Relaxed structures: RuSi

The crystal structure of RuSi was changed from P213 to NiAs type, CsCl type, wurtzite or rocksalt. The composition was held, and the atoms and the lattice relaxed within each structure's symmetry.

RuSi (P63/mmc), started as NiAs type, unstable to distortion according to a learned potential, relaxed in PBEsol (GPAW):
{"group": "P6_3/mmc", "cell": {"a": 3.307, "c": 5.919}, "sites": [["Ru", "2a", 0, 0, 0], ["Si", "2c", "1/3", "2/3", 0.25]]}

RuSi (P63/mmc), started as wurtzite, unstable to distortion according to a learned potential, relaxed in PBEsol (GPAW):
{"group": "P6_3/mmc", "cell": {"a": 4.032, "c": 4.737}, "sites": [["Ru", "2d", "1/3", "2/3", 0.75], ["Si", "2c", "1/3", "2/3", 0.25]]}

RuSi (Fm-3m), unstable to distortion according to a learned potential, relaxed in PBEsol (GPAW):
{"group": "Fm-3m", "cell": {"a": 4.843}, "sites": [["Ru", "4a", 0, 0, 0], ["Si", "4b", 0, 0, 0.5]]}
